HfVPtSe6 (P3m1)

This crystal was modelled from HfTiPtSe6 (P3m1; itself made from HfSe2 by substitution) by replacing Ti by V.

Method
VASP relaxed the cell in PBE+D3(BJ), with PBE PAW potentials (V_sv, Se, Hf_pv, Pt), a 500 eV cutoff, Gaussian smearing of 0.1 eV. That geometry also served for AM05 (Quantum ESPRESSO).

Computing times, on virtual CPUs of a shared server
Method | k-points | One run
PBE+D3(BJ) (VASP) | 11×11×2 | not given
AM05 (Quantum ESPRESSO) | 11×11×2 | 16 min on 8 CPUs
r2SCAN (VASP) | 11×11×2 | not given
One run is the wall time to compute the 9-atom cell from scratch, at fixed geometry with those k-points, plus any analysis of its bands, orbitals and charges, which differs between methods.

A machine-learned potential finds that this structure, once disturbed, distorts and gains at least 7 meV per atom. The density of states is a broadened average over interpolated bands, and can be 20% or more from the value at the Fermi level itself. The spins were started parallel, and another order may lie lower.

Properties
Property | Method and value
Formation energy (eV/atom) | PBE+D3(BJ) gives −0.753
Spin moment per atom (μB) | PBE+D3(BJ) gives 0.13, AM05 gives 0.00
Volume per atom (Å³) | PBE+D3(BJ) gives 21.39
Density of states at E_F (states/eV per atom) | PBE+D3(BJ) gives 0.33, AM05 gives 0.58

It has no band gap in PBE+D3(BJ), and the states at the Fermi level are mainly V d.

Structure
The crystal is trigonal (P3m1). Its primitive cell in fractional coordinates:
a, b, c = 3.642, 3.642, 16.752 Å; α, β, γ = 90°, 90°, 120°
V 0 0 0.0104
Se 0.6667 0.3333 0.7613
Se 0.3333 0.6667 0.9266
Se 0.6667 0.3333 0.4048
Se 0.3333 0.6667 0.5681
Se 0.6667 0.3333 0.0963
Se 0.3333 0.6667 0.2436
Hf 0 0 0.6649
Pt 0 0 0.3239